Relaxed structures: Sc4Ir7Ge6

In Sc4Ir7Ge6, one Sc atom in 8 was replaced by Ti, La or W. All runs used one cell of 34 atoms, in which the atoms and the lattice relaxed.

Ti substituting for Sc in Sc4Ir7Ge6 (Im-3m), 1 in 8, relaxed in r2SCAN:
{"group": "R-3m", "cell": {"a": 11.488, "c": 14.106}, "sites": [["Ge", "18h", 0.1034, 0.2069, 0.6459], ["Ge", "18h", 0.1051, 0.2101, 0.1453], ["Ir", "6c", 0, 0, 0.2494], ["Ir", "18f", 0, 0.2511, 0], ["Ir", "18g", 0, 0.246, 0.5], ["Sc", "3a", 0, 0, 0], ["Sc", "9d", 0, 0.5, 0.5], ["Sc", "9e", 0, 0.5, 0], ["Ti", "3b", 0, 0, 0.5]]}

Ti substituting for Sc in Sc4Ir7Ge6 (Im-3m), 1 in 8, relaxed in PBEsol:
{"group": "R-3m", "cell": {"a": 11.431, "c": 14.035}, "sites": [["Ge", "18h", 0.103, 0.2059, 0.6463], ["Ge", "18h", 0.1045, 0.2091, 0.1458], ["Ir", "6c", 0, 0, 0.2493], ["Ir", "18f", 0, 0.251, 0], ["Ir", "18g", 0, 0.2461, 0.5], ["Sc", "3a", 0, 0, 0], ["Sc", "9d", 0, 0.5, 0.5], ["Sc", "9e", 0, 0.5, 0], ["Ti", "3b", 0, 0, 0.5]]}

Ti substituting for Sc in Sc4Ir7Ge6 (Im-3m), 1 in 8, relaxed in r2SCAN+SOC:
{"group": "R-3m", "cell": {"a": 11.484, "c": 14.106}, "sites": [["Ge", "18h", 0.1034, 0.2068, 0.6461], ["Ge", "18h", 0.105, 0.21, 0.1453], ["Ir", "6c", 0, 0, 0.2492], ["Ir", "18f", 0, 0.2512, 0], ["Ir", "18g", 0, 0.2457, 0.5], ["Sc", "3a", 0, 0, 0], ["Sc", "9d", 0, 0.5, 0.5], ["Sc", "9e", 0, 0.5, 0], ["Ti", "3b", 0, 0, 0.5]]}

Ti substituting for Sc in Sc4Ir7Ge6 (Im-3m), 1 in 8, relaxed in HISS:
{"group": "R-3m", "cell": {"a": 11.414, "c": 14.022}, "sites": [["Ge", "18h", 0.1035, 0.207, 0.646], ["Ge", "18h", 0.1052, 0.2105, 0.1451], ["Ir", "6c", 0, 0, 0.2492], ["Ir", "18f", 0, 0.2513, 0], ["Ir", "18g", 0, 0.2453, 0.5], ["Sc", "3a", 0, 0, 0], ["Sc", "9d", 0, 0.5, 0.5], ["Sc", "9e", 0, 0.5, 0], ["Ti", "3b", 0, 0, 0.5]]}

Ti substituting for Sc in Sc4Ir7Ge6 (Im-3m), 1 in 8, relaxed in HSE06:
{"group": "R-3m", "cell": {"a": 11.459, "c": 14.071}, "sites": [["Ge", "18h", 0.1034, 0.2069, 0.646], ["Ge", "18h", 0.1051, 0.2102, 0.1453], ["Ir", "6c", 0, 0, 0.2495], ["Ir", "18f", 0, 0.2512, 0], ["Ir", "18g", 0, 0.2456, 0.5], ["Sc", "3a", 0, 0, 0], ["Sc", "9d", 0, 0.5, 0.5], ["Sc", "9e", 0, 0.5, 0], ["Ti", "3b", 0, 0, 0.5]]}

La substituting for Sc in Sc4Ir7Ge6 (Im-3m), 1 in 8, relaxed in r2SCAN:
{"group": "R-3m", "cell": {"a": 11.632, "c": 14.137}, "sites": [["Ge", "18h", 0.1031, 0.2062, 0.6459], ["Ge", "18h", 0.108, 0.2159, 0.1473], ["Ir", "6c", 0, 0, 0.2484], ["Ir", "18f", 0, 0.2569, 0], ["Ir", "18g", 0, 0.2478, 0.5], ["La", "3a", 0, 0, 0], ["Sc", "3b", 0, 0, 0.5], ["Sc", "9d", 0, 0.5, 0.5], ["Sc", "9e", 0, 0.5, 0]]}

La substituting for Sc in Sc4Ir7Ge6 (Im-3m), 1 in 8, relaxed in PBEsol:
{"group": "R-3m", "cell": {"a": 11.565, "c": 14.058}, "sites": [["Ge", "18h", 0.1026, 0.2053, 0.6464], ["Ge", "18h", 0.1073, 0.2145, 0.1478], ["Ir", "6c", 0, 0, 0.2479], ["Ir", "18f", 0, 0.2565, 0], ["Ir", "18g", 0, 0.248, 0.5], ["La", "3a", 0, 0, 0], ["Sc", "3b", 0, 0, 0.5], ["Sc", "9d", 0, 0.5, 0.5], ["Sc", "9e", 0, 0.5, 0]]}

La substituting for Sc in Sc4Ir7Ge6 (Im-3m), 1 in 8, relaxed in r2SCAN+SOC:
{"group": "R-3m", "cell": {"a": 11.631, "c": 14.129}, "sites": [["Ge", "18h", 0.103, 0.2061, 0.6461], ["Ge", "18h", 0.1079, 0.2158, 0.1472], ["Ir", "6c", 0, 0, 0.2482], ["Ir", "18f", 0, 0.2571, 0], ["Ir", "18g", 0, 0.2477, 0.5], ["La", "3a", 0, 0, 0], ["Sc", "3b", 0, 0, 0.5], ["Sc", "9d", 0, 0.5, 0.5], ["Sc", "9e", 0, 0.5, 0]]}

La substituting for Sc in Sc4Ir7Ge6 (Im-3m), 1 in 8, relaxed in HISS:
{"group": "R-3m", "cell": {"a": 11.56, "c": 14.048}, "sites": [["Ge", "18h", 0.1031, 0.2062, 0.6459], ["Ge", "18h", 0.108, 0.216, 0.1468], ["Ir", "6c", 0, 0, 0.2479], ["Ir", "18f", 0, 0.2567, 0], ["Ir", "18g", 0, 0.2476, 0.5], ["La", "3a", 0, 0, 0], ["Sc", "3b", 0, 0, 0.5], ["Sc", "9d", 0, 0.5, 0.5], ["Sc", "9e", 0, 0.5, 0]]}

La substituting for Sc in Sc4Ir7Ge6 (Im-3m), 1 in 8, relaxed in HSE06:
{"group": "R-3m", "cell": {"a": 11.6, "c": 14.1}, "sites": [["Ge", "18h", 0.103, 0.2061, 0.6459], ["Ge", "18h", 0.1079, 0.2157, 0.1471], ["Ir", "6c", 0, 0, 0.248], ["Ir", "18f", 0, 0.2566, 0], ["Ir", "18g", 0, 0.2477, 0.5], ["La", "3a", 0, 0, 0], ["Sc", "3b", 0, 0, 0.5], ["Sc", "9d", 0, 0.5, 0.5], ["Sc", "9e", 0, 0.5, 0]]}

W substituting for Sc in Sc4Ir7Ge6 (Im-3m), 1 in 8, relaxed in r2SCAN:
{"group": "R3m", "cell": {"a": 11.488, "c": 14.129}, "sites": [["Ge", "9b", 0.1003, 0.2007, 0.8965], ["Ge", "9b", 0.105, 0.2101, 0.3966], ["Ge", "9b", 0.2128, 0.1064, 0.1072], ["Ge", "9b", 0.2163, 0.1081, 0.6017], ["Ir", "3a", 0, 0, 0.0076], ["Ir", "3a", 0, 0, 0.5066], ["Ir", "18c", 0.0005, 0.2433, 0.7514], ["Ir", "18c", 0.0832, 0.4137, 0.9188], ["Sc", "3a", 0, 0, 0.2488], ["Sc", "9b", 0.0009, 0.5004, 0.2511], ["Sc", "9b", 0.0047, 0.5023, 0.7494], ["W", "3a", 0, 0, 0.7117]]}

W substituting for Sc in Sc4Ir7Ge6 (Im-3m), 1 in 8, relaxed in PBEsol:
{"group": "R3m", "cell": {"a": 11.433, "c": 14.052}, "sites": [["Ge", "9b", 0.0996, 0.1992, 0.8968], ["Ge", "9b", 0.1042, 0.2084, 0.397], ["Ge", "9b", 0.2122, 0.1061, 0.1065], ["Ge", "9b", 0.2154, 0.1077, 0.6011], ["Ir", "3a", 0, 0, 0.0081], ["Ir", "3a", 0, 0, 0.5066], ["Ir", "18c", 0.0003, 0.2434, 0.7514], ["Ir", "18c", 0.0834, 0.4137, 0.9189], ["Sc", "3a", 0, 0, 0.2475], ["Sc", "9b", 0.0015, 0.5008, 0.2509], ["Sc", "9b", 0.0051, 0.5026, 0.7497], ["W", "3a", 0, 0, 0.714]]}

W substituting for Sc in Sc4Ir7Ge6 (Im-3m), 1 in 8, relaxed in r2SCAN+SOC:
{"group": "R3m", "cell": {"a": 11.483, "c": 14.132}, "sites": [["Ge", "9b", 0.1002, 0.2004, 0.8968], ["Ge", "9b", 0.1049, 0.2099, 0.3965], ["Ge", "9b", 0.2127, 0.1063, 0.1073], ["Ge", "9b", 0.2161, 0.1081, 0.6014], ["Ir", "3a", 0, 0, 0.008], ["Ir", "3a", 0, 0, 0.5061], ["Ir", "18c", 0.0005, 0.2429, 0.7515], ["Ir", "18c", 0.0831, 0.4136, 0.9188], ["Sc", "3a", 0, 0, 0.2488], ["Sc", "9b", 0.0012, 0.5006, 0.251], ["Sc", "9b", 0.0045, 0.5022, 0.7496], ["W", "3a", 0, 0, 0.7117]]}

W substituting for Sc in Sc4Ir7Ge6 (Im-3m), 1 in 8, relaxed in HISS:
{"group": "R3m", "cell": {"a": 11.417, "c": 14.034}, "sites": [["Ge", "9b", 0.1001, 0.2002, 0.8965], ["Ge", "9b", 0.1049, 0.2098, 0.3965], ["Ge", "9b", 0.2136, 0.1068, 0.1073], ["Ge", "9b", 0.2189, 0.1095, 0.6017], ["Ir", "3a", 0, 0, 0.0082], ["Ir", "3a", 0, 0, 0.5097], ["Ir", "18c", 0.0003, 0.2429, 0.7516], ["Ir", "18c", "1/12", 0.4136, 0.9187], ["Sc", "3a", 0, 0, 0.248], ["Sc", "9b", 0.0029, 0.5015, 0.2512], ["Sc", "9b", 0.0054, 0.5027, 0.7489], ["W", "3a", 0, 0, 0.7099]]}

W substituting for Sc in Sc4Ir7Ge6 (Im-3m), 1 in 8, relaxed in HSE06:
{"group": "R3m", "cell": {"a": 11.461, "c": 14.087}, "sites": [["Ge", "9b", 0.1, 0.2, 0.8965], ["Ge", "9b", 0.1049, 0.2098, 0.3967], ["Ge", "9b", 0.2134, 0.1067, 0.1071], ["Ge", "9b", 0.2183, 0.1091, 0.6017], ["Ir", "3a", 0, 0, 0.0081], ["Ir", "3a", 0, 0, 0.509], ["Ir", "18c", 0.0004, 0.2431, 0.7515], ["Ir", "18c", 0.0834, 0.4136, 0.9188], ["Sc", "3a", 0, 0, 0.2483], ["Sc", "9b", 0.0025, 0.5012, 0.2512], ["Sc", "9b", 0.005, 0.5025, 0.749], ["W", "3a", 0, 0, 0.7106]]}
